Relaxed structures from a DFT study of N on O's site in SrTiO3 (Pm-3m)

They can include metastable forms and reference structures, such as a clean host or a free molecule. Learned potentials proposed many of the starting structures, and made any amorphous part.

A periodic cell (NO35Sr12Ti12, charge -1), relaxed in HSE06:
60
Lattice="3.9067 7.8133 3.9067 3.9067 3.9067 -7.8133 -3.9067 7.8133 -3.9067" pbc="T T T"
Ti 1.948 9.772 -9.769
Ti 1.855 13.67 -9.765
O -0.002 9.787 -9.746
Sr 0.006 7.809 -7.804
O 1.963 9.762 -7.813
Sr -0.001 11.706 -7.798
O 1.98 13.677 -7.799
Ti 2.053 5.865 -5.863
N 3.907 5.863 -5.869
O 1.912 7.832 -5.854
O 3.91 9.741 -5.86
O 0.003 9.784 -5.881
Ti 1.959 9.763 -5.857
O 1.97 11.72 -5.867
O 5.85 11.726 -5.853
O 0.001 13.661 -5.877
Ti 1.958 13.675 -5.867
O 3.907 13.677 -5.869
Ti 5.857 13.673 -5.853
O 1.959 15.621 -5.854
O 5.852 15.628 -5.863
Ti -1.948 9.767 -5.847
Sr 0.002 3.914 -3.918
O 1.919 5.853 -3.89
Sr 0.001 7.813 -3.906
Sr 3.906 7.833 -3.89
O -1.898 9.762 -3.922
O 1.958 9.773 -3.912
O 5.87 9.761 -3.907
Sr -0.001 11.714 -3.895
Sr 3.912 11.724 -3.896
O 1.943 13.668 -3.914
O 5.815 13.682 -3.92
O -0.002 5.85 -1.951
Ti 1.949 5.861 -1.965
O 1.967 7.801 -1.957
O 3.919 9.754 -1.96
O -1.904 11.735 -1.96
O 5.818 11.705 -1.959
O -0.011 13.694 -1.965
Ti 1.992 13.673 -1.958
O 1.946 15.639 -1.961
O 0 1.959 -1.914
O 1.95 3.907 -1.947
O -1.917 7.795 -1.947
O 0.062 9.754 -1.936
Ti 1.916 9.768 -1.947
Ti 5.84 9.777 -1.947
O 1.95 11.72 -1.947
O 3.846 13.68 -1.949
Sr 0.002 3.925 -0.015
O 1.953 5.867 -0.003
Sr -0.006 7.82 -0.008
Sr 3.908 7.814 -0.001
O 1.986 9.761 0.008
O 5.841 9.773 0.004
Sr -0.005 11.716 -0.01
O 1.93 13.679 0.006
Sr 0.002 15.606 -0.015
Ti 1.974 5.85 1.948

A periodic cell (NO35Sr12Ti12, charge +1), relaxed in HSE06:
60
Lattice="3.9067 7.8133 3.9067 3.9067 3.9067 -7.8133 -3.9067 7.8133 -3.9067" pbc="T T T"
O 0.899 12.318 -9.753
O 1.969 9.866 -7.859
Sr 3.954 11.706 -7.763
O 2.055 13.739 -7.789
Sr -0.086 11.677 -7.668
O 2.011 3.885 -5.88
N 3.994 5.733 -5.858
Ti 1.994 5.813 -5.872
O -1.865 7.816 -5.885
O 2.02 7.76 -5.883
O 3.929 9.69 -5.864
O 0.048 9.792 -5.896
Ti 1.987 9.787 -5.867
O 2.067 11.717 -5.855
O 0.016 13.562 -5.871
Ti 1.965 13.696 -5.895
O 3.939 13.807 -5.86
Ti -1.959 9.735 -5.831
O 5.761 11.729 -5.842
Ti 5.846 13.605 -5.847
O 1.845 15.621 -5.814
O 3.917 17.417 -5.834
Sr 0.081 7.797 -3.991
Sr 0.057 11.756 -3.962
O 1.943 1.981 -3.904
O 1.9 5.844 -3.882
Sr 3.927 7.811 -3.891
O 5.886 9.732 -3.908
O -1.822 9.789 -3.921
O 1.953 9.776 -3.912
Sr 3.906 11.706 -3.892
O 1.981 13.645 -3.886
O 5.81 13.679 -3.93
Sr 3.893 15.595 -3.868
O -1.988 5.996 -3.845
O -1.763 3.923 -1.974
Ti -1.934 5.689 -1.954
Ti 1.935 5.875 -1.973
O 2.123 7.809 -1.967
Ti -1.819 9.908 -1.965
O 3.901 9.865 -1.968
O -1.834 11.752 -1.983
Ti 1.98 13.653 -1.97
O -0.006 13.772 -1.985
O 1.838 3.926 -1.935
O -0.05 6.126 -1.95
O 0.008 9.506 -1.935
Ti 2.01 9.734 -1.949
Ti 5.907 9.754 -1.948
O 1.82 11.712 -1.897
O 3.886 13.578 -1.924
Sr 0.055 3.867 0.007
O 1.94 5.887 0.002
Sr 3.944 7.8 -0.02
O 1.984 9.741 0.01
Sr 0.03 11.732 0.015
Sr 3.959 11.675 -0.033
Ti 1.973 5.876 1.933
O 3.925 9.663 2.002
Sr 3.849 7.756 3.783

A periodic cell (NO35Sr12Ti12, charge +3, net moment 2 μB), relaxed in DD-RSH-CAM:
60
Lattice="3.9067 7.8133 3.9067 3.9067 3.9067 -7.8133 -3.9067 7.8133 -3.9067" pbc="T T T"
O 0.812 12.391 -9.729
O 1.96 9.859 -7.869
O 2.066 13.695 -7.871
O 1.989 5.835 -7.795
O -1.934 9.765 -7.796
Sr 3.948 15.665 -7.744
Sr -0.11 11.593 -7.564
Ti 1.757 5.849 -5.881
O -1.913 7.812 -5.86
O 2.015 7.764 -5.885
O 3.951 9.705 -5.894
Ti 1.957 9.774 -5.854
Ti 5.821 9.802 -5.888
O 2.027 11.706 -5.865
O 5.824 11.713 -5.862
O 0.038 13.611 -5.896
Ti 5.839 13.606 -5.863
Ti 1.959 13.7 -5.887
O 1.94 15.61 -5.866
O 3.934 17.524 -5.854
N 3.988 5.575 -5.821
Ti -2.003 9.716 -5.82
O 0.049 9.761 -5.834
O 3.956 13.723 -5.843
Sr 0.076 7.813 -3.983
Sr 0.068 11.792 -4.003
Sr 0.056 3.847 -3.903
O 1.95 5.851 -3.924
O 2.019 9.772 -3.911
O 5.883 9.755 -3.925
Sr 3.873 11.707 -3.926
O 1.964 13.66 -3.904
Sr 3.833 15.626 -3.891
O -1.981 5.965 -3.847
Sr 3.911 7.867 -3.843
O -1.901 9.744 -3.841
O -1.841 3.898 -1.955
Ti 1.949 5.898 -1.968
O -0.038 6.04 -1.956
O 2.082 7.809 -1.964
O 0.071 9.578 -1.972
Ti 5.932 9.804 -1.952
Ti -1.634 9.987 -1.957
O -1.826 11.74 -1.983
O 5.869 11.71 -1.955
O 3.883 13.647 -1.951
O 0.014 13.722 -1.978
Ti 1.874 13.655 -1.969
O 1.898 3.911 -1.924
Ti -1.929 5.659 -1.95
Ti 2.082 9.767 -1.943
O 3.933 9.799 -1.947
O 1.905 11.719 -1.908
Sr 0.022 3.928 -0.037
O 1.967 5.878 -0.013
Sr 3.949 7.81 -0.045
O 1.99 9.754 0.018
Sr 0.063 7.791 0.062
O 3.93 9.705 1.989
Sr 3.818 7.701 3.711

A periodic cell (NO35Sr12Ti12, charge +2, net moment 1 μB), relaxed in DD-RSH-CAM:
60
Lattice="3.9067 7.8133 3.9067 3.9067 3.9067 -7.8133 -3.9067 7.8133 -3.9067" pbc="T T T"
O 0.797 12.468 -9.742
O 1.976 9.864 -7.875
O 1.977 5.838 -7.798
O 2.067 13.733 -7.819
Sr 3.938 15.642 -7.775
Sr -0.106 11.615 -7.638
O 1.985 3.885 -5.861
Ti 1.836 5.822 -5.878
O -1.878 7.815 -5.865
O 1.978 7.78 -5.891
O 3.946 9.682 -5.878
O 0.049 9.788 -5.871
Ti 1.961 9.774 -5.87
O 2.055 11.712 -5.859
O 0.035 13.591 -5.875
Ti 5.849 13.592 -5.86
Ti 1.965 13.684 -5.906
N 4.012 5.798 -5.846
Ti -1.982 9.714 -5.826
O 5.801 11.715 -5.845
O 3.958 13.748 -5.832
O 1.908 15.613 -5.836
O 3.937 17.474 -5.841
Sr 0.073 7.803 -3.982
Sr 0.061 11.763 -3.988
O 1.954 1.956 -3.899
O 1.964 5.855 -3.914
Sr 3.912 7.853 -3.863
O 5.886 9.741 -3.916
O -1.863 9.787 -3.89
O 1.984 9.776 -3.913
Sr 3.881 11.696 -3.91
O 1.973 13.65 -3.88
Sr 3.85 15.604 -3.882
O -1.983 5.973 -3.829
O -1.81 3.888 -1.959
Ti -1.929 5.639 -1.956
Ti 1.951 5.879 -1.97
O -0.036 6.046 -1.961
O 2.098 7.805 -1.968
Ti 2.029 9.736 -1.951
O 3.914 9.818 -1.957
Ti 5.918 9.775 -1.951
Ti -1.75 9.962 -1.967
O -1.768 11.769 -1.985
Ti 1.907 13.654 -1.974
O 0.017 13.77 -1.976
O 1.875 3.924 -1.945
O 0.026 9.535 -1.946
O 1.859 11.712 -1.895
O 3.891 13.602 -1.93
Sr 0.038 3.908 -0.016
O 1.958 5.884 -0.008
Sr 0.06 7.787 0.049
Sr 3.947 7.801 -0.042
O 1.985 9.735 0.023
Sr 3.953 11.655 -0.022
Ti 1.942 5.87 1.929
O 3.934 9.676 1.994
Sr 3.823 7.704 3.773

A periodic cell (NO35Sr12Ti12, charge +1, net moment 2 μB), relaxed in DD-RSH-CAM:
60
Lattice="3.9067 7.8133 3.9067 3.9067 3.9067 -7.8133 -3.9067 7.8133 -3.9067" pbc="T T T"
O 0.001 9.759 -9.758
O 1.937 11.741 -9.76
O 1.95 5.862 -7.797
O -1.943 9.774 -7.803
O 1.959 9.764 -7.813
O 1.947 13.681 -7.829
Sr 3.926 15.638 -7.781
Sr 0.003 11.663 -7.749
O 1.98 3.928 -5.864
Ti 1.799 5.861 -5.866
N 3.907 5.861 -5.864
O 1.969 7.793 -5.859
O 5.836 7.793 -5.864
Ti -1.97 9.759 -5.853
Ti 1.959 9.759 -5.855
O 3.906 9.774 -5.858
Ti 5.84 9.756 -5.864
O 1.947 11.712 -5.865
O 0.003 13.667 -5.855
Ti 1.953 13.676 -5.859
O 3.907 13.675 -5.865
O 1.948 15.633 -5.855
O 0 9.751 -5.844
O 1.976 5.86 -3.929
Sr 0.001 7.814 -3.906
Sr 3.919 7.866 -3.85
O -1.964 9.759 -3.884
O 1.977 9.768 -3.903
O 5.866 9.763 -3.907
Sr 0.014 11.736 -3.932
Sr 3.888 11.71 -3.938
O 1.948 13.666 -3.914
Sr 3.883 15.644 -3.93
O -1.944 3.915 -1.955
Ti -1.958 5.868 -1.957
O 0.001 5.877 -1.978
Ti 1.971 5.869 -1.96
O 1.988 7.82 -1.957
O 0.049 9.762 -1.951
O 3.927 9.79 -1.953
O -0.019 13.654 -1.964
Ti 1.903 13.665 -1.957
O 1.921 15.621 -1.957
O -0.002 1.959 -1.947
O 1.953 3.907 -1.949
Ti -1.798 9.766 -1.945
Ti 2.005 9.776 -1.948
Ti 5.881 9.778 -1.948
O 1.953 11.72 -1.949
O 3.859 13.677 -1.942
Sr -0.002 3.966 -0.064
Sr -0.011 15.574 -0.056
O 1.934 5.862 -0.01
Sr 0.025 7.797 0.025
Sr 3.907 7.814 0.001
O 1.971 9.767 0.008
Sr 3.894 11.704 0.027
O 1.92 13.68 -0.003
O 1.958 7.807 1.957
Ti 1.955 9.765 1.953

A periodic cell (NO35Sr12Ti12, net moment 1 μB), relaxed in DD-RSH-CAM:
60
Lattice="3.9067 7.8133 3.9067 3.9067 3.9067 -7.8133 -3.9067 7.8133 -3.9067" pbc="T T T"
Ti 1.943 9.764 -9.765
O 1.902 11.743 -9.754
O 1.967 9.758 -7.813
Sr -0.004 11.71 -7.782
O 2.014 13.683 -7.793
O 2.004 3.931 -5.872
Ti 1.916 5.861 -5.863
N 3.907 5.863 -5.871
O 1.997 7.792 -5.853
O 5.819 7.79 -5.868
O 0.015 9.739 -5.897
Ti 1.964 9.771 -5.861
O 3.908 9.782 -5.853
O 1.949 11.711 -5.864
Ti 1.96 13.675 -5.875
O 3.908 13.678 -5.873
Ti -1.949 9.762 -5.844
Ti 5.855 13.673 -5.845
O 1.939 15.631 -5.843
O 3.906 17.557 -5.84
O 1.934 1.976 -3.907
Sr -0.006 3.901 -3.894
O -1.979 5.882 -3.902
O 1.878 5.853 -3.885
Sr 0.003 7.813 -3.907
Sr 3.909 7.826 -3.877
O -1.85 9.753 -3.926
O 1.953 9.764 -3.91
O 5.873 9.756 -3.906
Sr 0.006 11.728 -3.919
Sr 3.898 11.719 -3.915
O 1.944 13.66 -3.912
O 5.774 13.686 -3.925
Sr 3.894 15.628 -3.913
O -1.94 3.916 -1.967
O 3.905 5.849 -1.983
Ti 1.95 5.865 -1.968
O 1.992 7.816 -1.951
Ti -1.915 9.766 -1.951
O 3.929 9.803 -1.969
O -0.022 13.646 -1.963
Ti 1.951 13.669 -1.96
O 1.923 15.625 -1.974
O 0.003 1.958 -1.896
O 1.95 3.907 -1.942
O -0.014 5.896 -1.94
O 0.049 9.755 -1.93
Ti 1.957 9.771 -1.946
Ti 5.862 9.765 -1.947
O 1.949 11.72 -1.943
O 3.859 13.677 -1.947
Sr 0.002 3.923 -0.033
O 1.948 5.859 0.002
Sr 0.011 7.813 0.008
Sr 3.907 7.813 0
O 1.991 9.761 0.007
Sr 0.009 11.722 0.009
Sr 0.001 15.613 -0.031
Ti 1.952 5.863 1.948
O 1.961 7.81 1.959

A periodic cell (NO35Sr12Ti12, charge -1), relaxed in DD-RSH-CAM:
60
Lattice="3.9067 7.8133 3.9067 3.9067 3.9067 -7.8133 -3.9067 7.8133 -3.9067" pbc="T T T"
Ti 1.949 9.771 -9.769
Ti 1.859 13.67 -9.765
O -0.002 9.786 -9.748
Sr 0.006 7.808 -7.803
O 1.962 9.762 -7.813
Sr -0.001 11.707 -7.799
O 1.984 13.676 -7.797
Ti 2.049 5.865 -5.862
N 3.907 5.863 -5.868
O 1.91 7.834 -5.856
O 3.909 9.742 -5.861
O 0.003 9.783 -5.88
Ti 1.958 9.763 -5.857
O 1.968 11.72 -5.868
O 5.852 11.727 -5.853
O 0.001 13.663 -5.877
Ti 1.958 13.675 -5.867
O 3.907 13.676 -5.868
Ti 5.856 13.674 -5.853
O 1.958 15.621 -5.855
O 5.853 15.628 -5.861
Ti -1.948 9.767 -5.847
Sr 0.002 3.916 -3.919
O 1.916 5.853 -3.888
Sr 0 7.813 -3.906
Sr 3.906 7.832 -3.891
O -1.898 9.763 -3.925
O 1.959 9.771 -3.912
O 5.869 9.762 -3.907
Sr -0.001 11.712 -3.894
Sr 3.912 11.726 -3.895
O 1.943 13.669 -3.913
O 5.814 13.681 -3.922
O -0.002 5.851 -1.95
Ti 1.949 5.861 -1.964
O 1.967 7.801 -1.957
O 3.92 9.754 -1.959
O -1.902 11.738 -1.959
O 5.816 11.703 -1.958
O -0.012 13.693 -1.964
Ti 1.987 13.674 -1.958
O 3.843 13.68 -1.95
O 1.946 15.639 -1.96
O 0 1.958 -1.916
O 1.951 3.907 -1.947
O -1.915 7.793 -1.946
O 0.066 9.755 -1.937
Ti 1.921 9.768 -1.948
Ti 5.842 9.776 -1.947
O 1.951 11.72 -1.948
Sr 0.002 3.925 -0.015
O 1.954 5.865 -0.002
Sr -0.006 7.821 -0.01
Sr 3.908 7.814 -0.001
O 1.984 9.761 0.008
O 5.843 9.773 0.003
Sr -0.005 11.714 -0.01
O 1.931 13.679 0.006
Sr 0.002 15.606 -0.014
Ti 1.972 5.851 1.948

A periodic cell (NO35Sr12Ti12, charge +1), relaxed in DD-RSH-CAM:
60
Lattice="3.9067 7.8133 3.9067 3.9067 3.9067 -7.8133 -3.9067 7.8133 -3.9067" pbc="T T T"
O 0.897 12.342 -9.753
O 1.97 9.852 -7.863
O 2.064 13.745 -7.789
Sr -0.084 11.678 -7.679
O 2.001 3.885 -5.869
Ti 1.98 5.811 -5.873
N 3.993 5.755 -5.857
O -1.874 7.818 -5.873
O 2.018 7.761 -5.881
O 3.927 9.705 -5.867
O 0.048 9.789 -5.895
Ti 1.986 9.788 -5.868
O 2.047 11.717 -5.86
O 0.016 13.582 -5.876
Ti 1.971 13.695 -5.902
O 3.941 13.777 -5.857
Ti -1.958 9.734 -5.83
O 5.781 11.721 -5.847
Ti 5.85 13.596 -5.844
O 1.869 15.622 -5.816
O 3.921 17.431 -5.839
Sr 0.084 7.796 -3.99
Sr 0.062 11.76 -3.962
O 1.949 1.975 -3.903
O 1.894 5.846 -3.882
Sr 3.927 7.812 -3.889
O 5.886 9.742 -3.907
O -1.821 9.804 -3.924
O 1.958 9.773 -3.916
Sr 3.905 11.703 -3.889
O 1.976 13.65 -3.886
O 5.808 13.665 -3.929
Sr 3.886 15.593 -3.865
O -1.985 5.975 -3.84
O -1.788 3.901 -1.973
Ti -1.936 5.661 -1.953
Ti 1.939 5.878 -1.974
O 2.096 7.814 -1.972
O 3.903 9.841 -1.966
Ti -1.826 9.923 -1.966
O -1.841 11.76 -1.981
Ti 1.973 13.658 -1.971
O -0.006 13.767 -1.973
O 1.856 3.929 -1.94
O -0.054 6.09 -1.945
O 0.007 9.535 -1.937
Ti 2.008 9.737 -1.944
Ti 5.909 9.755 -1.948
O 1.842 11.716 -1.901
O 3.884 13.594 -1.927
Sr 0.053 3.865 0.007
O 1.945 5.886 -0.001
Sr 3.947 7.802 -0.023
O 1.979 9.74 0.011
Sr 0.028 11.729 0.01
Sr 3.964 11.666 -0.038
Sr 0.056 7.795 0.05
Ti 1.971 5.87 1.931
O 3.928 9.674 2.003
Sr 3.853 7.761 3.795
